Nb2MoWSe8 (Pm)

Nb2MoWSe8 was derived from NbMoSe4 (R3m; itself made from MoSe2 by substitution) by replacing 50% of the Mo by W in an ordered pattern.

The geometry is from r2SCAN+D3(BJ) (VASP, 450 eV cutoff) under symmetry constraints. Single-point runs followed with the hybrid HSE06+D3(BJ) (VASP). Values from rev-vdW-DF2 (VASP) follow a separate relaxation.

Computing times, on virtual CPUs of a shared AMD EPYC server
Method | k-points | One run
r2SCAN+D3(BJ) (VASP) | 9×5×3 | not given
r2SCAN+D3(BJ) (GPAW) | 9×5×3 | 4.2 min on 8 CPUs
rev-vdW-DF2 (VASP) | 9×5×3 | not given
LAK (VASP) | 9×5×3 | not given
rMGGAC (VASP) | 9×5×3 | not given
HSE06+D3(BJ) (VASP) | 10×6×4 | not given
One run is the wall time to compute the 12-atom cell from scratch, at fixed geometry with those k-points, plus any analysis of its bands, orbitals and charges, which differs between methods. HSE06+D3(BJ) (VASP) takes its exact exchange from every second k-point along each axis.

HSE06+D3(BJ) tends to make a metal's bands too wide and its moments too large, so a GGA is often nearer to measurement. The density of states is a broadened average over interpolated bands, and can be 20% or more from the value at the Fermi level itself. The k-mesh alone can make changes of about 3% in the density of states, so its trend here is hardly resolved.

The crystal is monoclinic (Pm). Its primitive cell in fractional coordinates:
a, b, c = 3.383, 5.86, 12.937 Å; α, β, γ = 98.65°, 90°, 90°
Se 0 0.211 0.6325
Se 0.5 0.7101 0.6318
Se 0 0.1232 0.3684
Se 0.5 0.623 0.3693
Se 0 0.7095 0.1271
Se 0.5 0.2085 0.1273
Se 0.5 0.1237 0.8722
Se 0 0.625 0.8725
Nb 0 0.8348 0.5007
Nb 0.5 0.3316 0.5006
W 0.5 0.8346 0.9999
Mo 0 0.3323 0.9998

Formation energy (eV/atom): r2SCAN+D3(BJ) gives −0.822, rev-vdW-DF2 gives −0.736
Volume per atom (Å³): r2SCAN+D3(BJ) gives 21.13, rev-vdW-DF2 gives 21.04
Density of states within 0.4 eV of E_F (states/eV per atom): r2SCAN+D3(BJ) gives 0.39, HSE06+D3(BJ) gives 0.30, rev-vdW-DF2 gives 0.43

It has no band gap in r2SCAN+D3(BJ), and the states at the Fermi level are mainly Nb d. It has none in HSE06+D3(BJ) either. The tight-binding model GFN1-xTB disagrees on the volume per atom, giving 18.31 Å³.